Relaxed structures: Zr2Co2Sn

Films of Zr2Co2Sn were cut with (100) or (101) faces. Each has the bulk's composition, and bare surfaces. Indices refer to the conventional cell of the ordered crystal (P4/mbm). The in-plane lattice was held at the bulk's, and all atoms relaxed.

Zr2Co2Sn (P4/mbm), relaxed in r2SCAN+rVV10:
{"group": "P4/mbm", "cell": {"a": 7.135, "c": 3.261}, "sites": [["Co", "4h", 0.128, 0.372, 0.5], ["Sn", "2b", 0, 0, 0.5], ["Zr", "4g", 0.168, 0.668, 0]]}

The (100) surface of Zr2Co2Sn (P4/mbm), 10.6 Å film, relaxed in r2SCAN:
15
Lattice="7.1578 0 0 0 3.2711 0 0 0 22.4715" pbc="T T F"
Zr 4.57 0 6.646
Co 2.581 1.636 6.844
Sn 7.115 1.636 7.602
Co 4.483 1.636 8.509
Zr 2.342 0 8.892
Zr 5.948 0 10.054
Co 0.887 1.636 10.303
Sn 3.579 1.636 11.236
Co 6.271 1.636 12.168
Zr 1.21 0 12.417
Zr 4.816 0 13.58
Co 2.675 1.636 13.962
Sn 0.043 1.636 14.87
Co 4.577 1.636 15.628
Zr 2.588 0 15.825

The (100) surface of Zr2Co2Sn (P4/mbm), 10.6 Å film, relaxed in PBEsol:
15
Lattice="7.0805 0 0 0 3.2681 0 0 0 22.4715" pbc="T T F"
Zr 4.504 0 6.683
Co 2.538 1.634 6.905
Sn 7.031 1.634 7.63
Co 4.434 1.634 8.538
Zr 2.305 0 8.924
Zr 5.877 0 10.055
Co 0.866 1.634 10.313
Sn 3.54 1.634 11.236
Co 6.214 1.634 12.159
Zr 1.204 0 12.416
Zr 4.775 0 13.547
Co 2.647 1.634 13.934
Sn 0.05 1.634 14.841
Co 4.543 1.634 15.567
Zr 2.576 0 15.789

The (100) surface of Zr2Co2Sn (P4/mbm), 10.6 Å film, relaxed in r2SCAN+rVV10:
15
Lattice="7.1346 0 0 0 3.2609 0 0 0 22.4715" pbc="T T F"
Zr 4.559 0 6.649
Co 2.571 1.63 6.85
Sn 7.094 1.63 7.614
Co 4.47 1.63 8.516
Zr 2.337 0 8.899
Zr 5.927 0 10.057
Co 0.886 1.63 10.307
Sn 3.567 1.63 11.236
Co 6.249 1.63 12.165
Zr 1.208 0 12.415
Zr 4.798 0 13.573
Co 2.665 1.63 13.956
Sn 0.041 1.63 14.857
Co 4.563 1.63 15.621
Zr 2.575 0 15.823

The (101) surface of Zr2Co2Sn (P4/mbm), 11.9 Å film, relaxed in r2SCAN:
40
Lattice="7.1578 0 0 0 7.8698 0 0 0 24.3876" pbc="T T F"
Zr 5.994 2.102 6.691
Sn 0.02 7.239 6.879
Co 2.586 6.576 6.956
Co 4.588 0.124 7.433
Zr 1.198 4.427 7.559
Co 0.893 1.751 7.887
Zr 4.805 5.456 8.019
Sn 3.512 2.592 8.271
Co 6.251 3.358 8.773
Zr 2.369 7.669 9.045
Co 2.653 5.015 9.443
Zr 5.937 0.779 9.486
Sn 7.156 5.806 9.983
Co 4.478 6.599 10.319
Zr 1.249 2.953 10.437
Zr 4.758 3.993 10.921
Co 0.912 0.331 11.126
Sn 3.586 1.184 11.503
Co 6.246 2.007 11.804
Zr 2.388 6.185 11.949
Zr 5.967 7.27 12.439
Co 2.667 3.578 12.584
Sn 0.007 4.401 12.884
Co 4.49 5.254 13.261
Zr 1.179 1.592 13.466
Zr 4.828 2.632 13.951
Co 0.899 6.856 14.068
Sn 3.577 7.648 14.405
Co 6.232 0.57 14.944
Zr 2.358 4.806 14.902
Zr 5.947 5.786 15.342
Co 2.672 2.227 15.614
Sn 7.091 2.993 16.117
Zr 1.226 0.129 16.368
Co 4.472 3.834 16.5
Zr 4.777 1.158 16.829
Co 1.009 5.461 16.955
Co 6.165 6.878 17.432
Sn 3.599 6.216 17.508
Zr 2.415 3.483 17.696

The (101) surface of Zr2Co2Sn (P4/mbm), 11.9 Å film, relaxed in PBEsol:
40
Lattice="7.0805 0 0 0 7.7984 0 0 0 24.3876" pbc="T T F"
Zr 5.933 2.142 6.708
Co 2.587 6.555 6.945
Sn 0.023 7.215 6.903
Co 4.518 0.199 7.398
Zr 1.182 4.439 7.569
Co 0.899 1.763 7.903
Zr 4.76 5.447 8.027
Sn 3.472 2.607 8.285
Co 6.191 3.347 8.803
Zr 2.342 7.632 9.049
Co 2.628 5.007 9.427
Zr 5.856 0.784 9.482
Sn 7.076 5.774 9.989
Co 4.422 6.542 10.342
Zr 1.255 2.957 10.452
Zr 4.688 3.964 10.921
Co 0.899 0.339 11.132
Sn 3.541 1.174 11.506
Co 6.181 2.009 11.756
Zr 2.352 6.116 11.946
Zr 5.892 7.217 12.441
Co 2.641 3.525 12.632
Sn 0.001 4.36 12.882
Co 4.439 5.195 13.256
Zr 1.148 1.57 13.467
Zr 4.795 2.577 13.935
Co 0.882 6.79 14.046
Sn 3.536 7.559 14.399
Zr 2.316 4.75 14.905
Co 6.168 0.527 14.96
Zr 5.882 5.701 15.338
Co 2.651 2.187 15.584
Sn 7.012 2.927 16.102
Zr 1.22 0.088 16.36
Co 4.439 3.772 16.484
Zr 4.722 1.095 16.818
Co 0.978 5.336 16.989
Co 6.127 6.778 17.443
Sn 3.563 6.118 17.485
Zr 2.393 3.393 17.68

The (101) surface of Zr2Co2Sn (P4/mbm), 11.9 Å film, relaxed in r2SCAN+rVV10:
40
Lattice="7.1346 0 0 0 7.8444 0 0 0 24.3876" pbc="T T F"
Zr 5.972 2.104 6.697
Sn 0.014 7.216 6.895
Co 2.58 6.566 6.959
Co 4.562 0.133 7.44
Zr 1.197 4.416 7.562
Co 0.897 1.743 7.893
Zr 4.79 5.438 8.024
Sn 3.503 2.586 8.289
Co 6.234 3.347 8.785
Zr 2.358 7.647 9.057
Co 2.646 5.001 9.448
Zr 5.918 0.778 9.491
Sn 7.132 5.788 9.987
Co 4.463 6.58 10.325
Zr 1.248 2.947 10.441
Zr 4.743 3.981 10.923
Co 0.909 0.33 11.131
Sn 3.575 1.18 11.505
Co 6.226 2.004 11.799
Zr 2.378 6.164 11.95
Zr 5.945 7.247 12.437
Co 2.659 3.563 12.588
Sn 0.008 4.387 12.883
Co 4.476 5.237 13.257
Zr 1.176 1.586 13.465
Zr 4.815 2.62 13.946
Co 0.896 6.831 14.063
Sn 3.565 7.623 14.4
Co 6.213 0.566 14.939
Zr 2.351 4.789 14.896
Zr 5.925 5.765 15.331
Co 2.667 2.22 15.603
Sn 7.071 2.981 16.098
Zr 1.222 0.129 16.364
Co 4.464 3.824 16.495
Zr 4.764 1.151 16.826
Co 0.995 5.434 16.948
Co 6.148 6.846 17.428
Sn 3.582 6.195 17.493
Zr 2.405 3.463 17.69
